Relaxed structures: Ag2CdSiS3Te

In Ag2CdSiS3Te, one Te atom in 4 was replaced by P or Br. All runs used one cell of 32 atoms, in which the atoms and the lattice relaxed.

Ag2CdSiS3Te (Cm), relaxed in r2SCAN (our DFT code):
{"group": "Cm", "cell": {"a": 8.237, "b": 7.939, "c": 7.136, "beta": 123.94}, "sites": [["Ag", "4b", 0.491, 0.2916, 0.9993], ["Cd", "2a", 0.0201, 0.5, 0.5294], ["S", "2a", 0.1457, 0, 0.3269], ["S", "4b", 0.1285, 0.2168, 0.754], ["Si", "2a", 0.0379, 0, 0.5376], ["Te", "2a", 0.1712, 0.5, 0.2625]]}

Ag2CdSiS3Te (Cm), relaxed in PBEsol (our DFT code):
{"group": "Cm", "cell": {"a": 8.181, "b": 7.868, "c": 7.024, "beta": 124.29}, "sites": [["Ag", "4b", 0.4894, 0.2919, 0.9977], ["Cd", "2a", 0.0219, 0.5, 0.5305], ["S", "2a", 0.1461, 0, 0.3224], ["S", "4b", 0.1308, 0.2189, 0.7601], ["Si", "2a", 0.0378, 0, 0.5371], ["Te", "2a", 0.1679, 0.5, 0.2574]]}

Ag2CdSiS3Te (Cm), relaxed in SOGGA (VASP):
{"group": "Cm", "cell": {"a": 8.158, "b": 7.828, "c": 6.972, "beta": 124.33}, "sites": [["Ag", "4b", 0.4847, 0.2959, 0.9972], ["Cd", "2a", 0.0283, 0.5, 0.5313], ["S", "2a", 0.1508, 0, 0.3254], ["S", "4b", 0.1292, 0.2188, 0.7619], ["Si", "2a", 0.0388, 0, 0.537], ["Te", "2a", 0.1685, 0.5, 0.2512]]}

Ag2CdSiS3Te (Cm), relaxed in r2SCAN+rVV10 (our DFT code):
{"group": "Cm", "cell": {"a": 8.198, "b": 7.884, "c": 7.082, "beta": 123.95}, "sites": [["Ag", "4b", 0.4868, 0.2958, 0.9988], ["Cd", "2a", 0.0256, 0.5, 0.5299], ["S", "2a", 0.1508, 0, 0.3299], ["S", "4b", 0.1272, 0.2174, 0.7557], ["Si", "2a", 0.0385, 0, 0.5373], ["Te", "2a", 0.1713, 0.5, 0.2569]]}

Ag2CdSiS3Te (Cm), relaxed in r2SCANh (our DFT code):
{"group": "Cm", "cell": {"a": 8.224, "b": 7.935, "c": 7.141, "beta": 123.83}, "sites": [["Ag", "4b", 0.4928, 0.289, 0.9998], ["Cd", "2a", 0.0175, 0.5, 0.529], ["S", "2a", 0.1441, 0, 0.3259], ["S", "4b", 0.1286, 0.2167, 0.7525], ["Si", "2a", 0.0377, 0, 0.5376], ["Te", "2a", 0.172, 0.5, 0.2659]]}

P substituting for Te in Ag2CdSiS3Te (Cm), 1 in 4, relaxed in r2SCAN (our DFT code):
32
Lattice="8.1583 0 -0.0143 -4.0041 7.8805 5.8971 -4.0041 -7.8805 5.8971" pbc="T T T"
P 4.448 0 1.66
S -0.129 0 1.954
Cd 2.317 0 2.991
Cd -2.005 -3.944 3.126
Si 2.207 -3.945 3.147
Si -1.986 0 3.054
Cd -2.005 3.944 3.126
Si 2.207 3.945 3.147
S 2.124 -5.651 4.445
S 2.064 -2.222 4.395
S -2.016 -1.702 4.4
S -2.016 1.702 4.4
S 2.064 2.222 4.395
S 2.124 5.651 4.445
Ag 4.068 -1.6 5.847
Ag 4.068 1.6 5.847
Ag -4.012 -6.302 5.913
Ag -0.02 -2.284 5.862
Ag -0.02 2.284 5.862
Ag -4.012 6.302 5.913
Ag 0.154 -5.953 6.102
Ag 0.154 5.953 6.102
Te -3.721 -3.925 7.406
Te 0.401 0 7.436
Te -3.721 3.925 7.406
S -0.092 -3.973 7.749
S -0.092 3.973 7.749
S -4.134 0 7.816
Cd -1.88 0 9.043
Si -5.846 0 9.095
S -5.902 -1.715 10.374
S -5.902 1.715 10.374

P substituting for Te in Ag2CdSiS3Te (Cm), 1 in 4, relaxed in PBEsol (our DFT code):
32
Lattice="8.1061 0 -0.0143 -3.9787 7.8036 5.7873 -3.9787 -7.8036 5.7873" pbc="T T T"
P 4.414 0 1.578
S -0.099 0 1.908
Cd 2.33 0 2.945
Si -1.976 0 2.982
Cd -1.98 -3.908 3.07
Si 2.195 -3.914 3.09
Cd -1.98 3.908 3.07
Si 2.195 3.914 3.09
S 2.044 -2.184 4.345
S -2.012 -1.699 4.346
S -2.012 1.699 4.346
S 2.044 2.184 4.345
S 2.105 -5.614 4.409
S 2.105 5.614 4.409
Ag -0.03 -2.26 5.737
Ag 4.03 -1.577 5.728
Ag 4.03 1.577 5.728
Ag -0.03 2.26 5.737
Ag 4.118 -6.247 5.778
Ag 4.118 6.247 5.778
Ag 0.127 -5.854 5.98
Ag 0.127 5.854 5.98
Te -3.701 -3.886 7.24
Te -3.701 3.886 7.24
Te 0.39 0 7.27
S -0.071 -3.921 7.581
S -0.071 3.921 7.581
S -4.085 0 7.651
Si -5.808 0 8.926
Cd -1.855 0 8.888
S -5.867 -1.715 10.217
S -5.867 1.715 10.217

P substituting for Te in Ag2CdSiS3Te (Cm), 1 in 4, relaxed in SOGGA (VASP):
32
Lattice="8.0849 0 -0.0068 -3.9629 7.7656 5.7398 -3.9629 -7.7656 5.7398" pbc="T T T"
P 4.431 0 1.538
S -0.073 0 1.913
Cd 2.373 0 2.931
Cd -1.941 -3.889 3.046
Si -1.96 0 2.953
Cd -1.941 3.889 3.046
Si 2.196 -3.896 3.067
Si 2.196 3.896 3.067
S 2.023 -2.171 4.319
S -2.022 -1.689 4.319
S -2.022 1.689 4.319
S 2.023 2.171 4.319
S 2.093 -5.584 4.39
S 2.093 5.584 4.39
Ag 4.089 -6.239 5.739
Ag -0.057 -2.269 5.686
Ag 3.99 -1.545 5.683
Ag 3.99 1.545 5.683
Ag -0.057 2.269 5.686
Ag 4.089 6.239 5.739
Ag 0.108 -5.802 5.933
Ag 0.108 5.802 5.933
Te -3.666 -3.864 7.154
Te 0.425 0 7.187
Te -3.666 3.864 7.154
S -0.047 -3.897 7.533
S -0.047 3.897 7.533
S -4.042 0 7.603
Cd -1.797 0 8.823
Si -5.772 0 8.856
S -5.854 -1.708 10.147
S -5.854 1.708 10.147

P substituting for Te in Ag2CdSiS3Te (Cm), 1 in 4, relaxed in r2SCAN+rVV10 (our DFT code):
32
Lattice="8.1201 0 -0.0119 -3.9837 7.8295 5.8555 -3.9837 -7.8295 5.8555" pbc="T T T"
P 4.444 0 1.624
S -0.106 0 1.96
Si -1.972 0 3.031
Cd 2.336 0 2.972
Cd -1.967 -3.919 3.109
Si 2.199 -3.919 3.122
Cd -1.967 3.919 3.109
Si 2.199 3.919 3.122
S 2.108 -5.616 4.424
S 2.037 -2.2 4.37
S -2.021 -1.695 4.381
S -2.021 1.695 4.381
S 2.037 2.2 4.37
S 2.108 5.616 4.424
Ag -0.045 -2.298 5.818
Ag 4.018 -1.562 5.805
Ag 4.018 1.562 5.805
Ag -0.045 2.298 5.818
Ag 4.11 -6.285 5.857
Ag 4.11 6.285 5.857
Ag 0.136 -5.889 6.055
Ag 0.136 5.889 6.055
Te -3.692 -3.898 7.328
Te -3.692 3.898 7.328
Te 0.425 0 7.357
S -0.07 -3.947 7.705
S -0.07 3.947 7.705
S -4.083 0 7.777
Si -5.807 0 9.032
Cd -1.825 0 8.982
S -5.878 -1.709 10.314
S -5.878 1.709 10.314

Br substituting for Te in Ag2CdSiS3Te (Cm), 1 in 4, spin-polarized, relaxed in r2SCAN (our DFT code):
32
Lattice="8.3078 0 0.0583 -4.0247 8.0369 5.7996 -4.0247 -8.0369 5.7996" pbc="T T T"
S -0.145 0 1.83
Br 4.619 0 1.754
Cd -1.889 -4.04 3.125
Si 2.323 -4.011 3.147
Cd 2.084 0 3.14
Cd -1.889 4.04 3.125
Si 2.323 4.011 3.147
Si -1.781 0 3.159
S 2.177 -5.759 4.407
S 2.172 -2.282 4.412
S -1.966 -1.731 4.378
S -1.966 1.731 4.378
S 2.172 2.282 4.412
S 2.177 5.759 4.407
Ag -0.017 -5.476 5.671
Ag -0.017 5.476 5.671
Ag 4.176 -1.639 5.823
Ag 4.176 1.639 5.823
Ag 4.174 -6.27 5.859
Ag 0.044 -2.383 5.867
Ag 0.044 2.383 5.867
Ag 4.174 6.27 5.859
Te -3.616 -3.975 7.303
Te 0.503 0 7.324
Te -3.616 3.975 7.303
S -4.12 0 7.702
S 0.078 -4.101 7.761
S 0.078 4.101 7.761
Si -5.876 0 8.907
Cd -1.82 0 8.904
S -6.019 -1.713 10.195
S -6.019 1.713 10.195

Br substituting for Te in Ag2CdSiS3Te (Cm), 1 in 4, spin-polarized, relaxed in PBEsol (our DFT code):
32
Lattice="8.2422 0 0.0547 -3.9947 7.9665 5.691 -3.9947 -7.9665 5.691" pbc="T T T"
Br 4.565 0 1.711
S -0.121 0 1.782
Cd -1.856 -4.001 3.082
Si 2.308 -3.976 3.078
Si -1.776 0 3.106
Cd 2.076 0 3.097
Cd -1.856 4.001 3.082
Si 2.308 3.976 3.078
S 2.149 -5.726 4.348
S -1.959 -1.735 4.341
S -1.959 1.735 4.341
S 2.149 5.726 4.348
S 2.151 -2.245 4.36
S 2.151 2.245 4.36
Ag -0.025 -5.403 5.526
Ag -0.025 5.403 5.526
Ag 4.124 -6.233 5.743
Ag 0.04 -2.364 5.748
Ag 4.138 -1.63 5.712
Ag 4.138 1.63 5.712
Ag 0.04 2.364 5.748
Ag 4.124 6.233 5.743
Te -3.597 -3.947 7.132
Te 0.491 0 7.147
Te -3.597 3.947 7.132
S -4.071 0 7.532
S 0.103 -4.067 7.587
S 0.103 4.067 7.587
Si -5.833 0 8.736
Cd -1.796 0 8.731
S -5.99 -1.713 10.038
S -5.99 1.713 10.038

Br substituting for Te in Ag2CdSiS3Te (Cm), 1 in 4, spin-polarized, relaxed in SOGGA (VASP):
32
Lattice="8.2083 0 0.0561 -3.9766 7.9811 5.6002 -3.9766 -7.9811 5.6002" pbc="T T T"
Br 4.595 0 1.633
S -0.056 0 1.774
Si 2.309 -4.012 3.027
Si -1.747 0 3.037
Si 2.309 4.012 3.027
Cd -1.781 -4.021 3.058
Cd 2.154 0 3.126
Cd -1.781 4.021 3.058
S 2.141 -5.756 4.295
S 2.084 -2.298 4.305
S -1.986 -1.729 4.258
S -1.986 1.729 4.258
S 2.084 2.298 4.305
S 2.141 5.756 4.295
Ag -0.046 -5.374 5.411
Ag -0.046 5.374 5.411
Ag 4.052 -1.548 5.569
Ag 4.052 1.548 5.569
Ag 4.091 -6.218 5.714
Ag -0.038 -2.397 5.671
Ag -0.038 2.397 5.671
Ag 4.091 6.218 5.714
Te -3.551 -3.887 6.964
Te 0.526 0 6.97
Te -3.551 3.887 6.964
S -4.025 0 7.429
S 0.137 -4.082 7.488
S 0.137 4.082 7.488
Si -5.801 0 8.599
Cd -1.724 0 8.592
S -5.987 -1.702 9.896
S -5.987 1.702 9.896

Br substituting for Te in Ag2CdSiS3Te (Cm), 1 in 4, spin-polarized, relaxed in r2SCAN+rVV10 (our DFT code):
32
Lattice="8.2656 0 0.0654 -3.9988 7.989 5.739 -3.9988 -7.989 5.739" pbc="T T T"
Br 4.609 0 1.685
S -0.101 0 1.826
Cd -1.825 -4.023 3.103
Si 2.322 -3.994 3.117
Si -1.758 0 3.119
Cd 2.137 0 3.107
Cd -1.825 4.023 3.103
Si 2.322 3.994 3.117
S -1.972 -1.725 4.334
S -1.972 1.725 4.334
S 2.155 -5.735 4.378
S 2.134 -2.27 4.377
S 2.134 2.27 4.377
S 2.155 5.735 4.378
Ag -0.034 -5.451 5.629
Ag -0.034 5.451 5.629
Ag 4.121 -1.583 5.749
Ag 4.121 1.583 5.749
Ag 4.128 -6.247 5.819
Ag 0.005 -2.4 5.812
Ag 0.005 2.4 5.812
Ag 4.128 6.247 5.819
Te -3.565 -3.931 7.191
Te 0.526 0 7.214
Te -3.565 3.931 7.191
S -4.068 0 7.639
S 0.118 -4.083 7.707
S 0.118 4.083 7.707
Si -5.838 0 8.813
Cd -1.764 0 8.814
S -5.998 -1.702 10.104
S -5.998 1.702 10.104
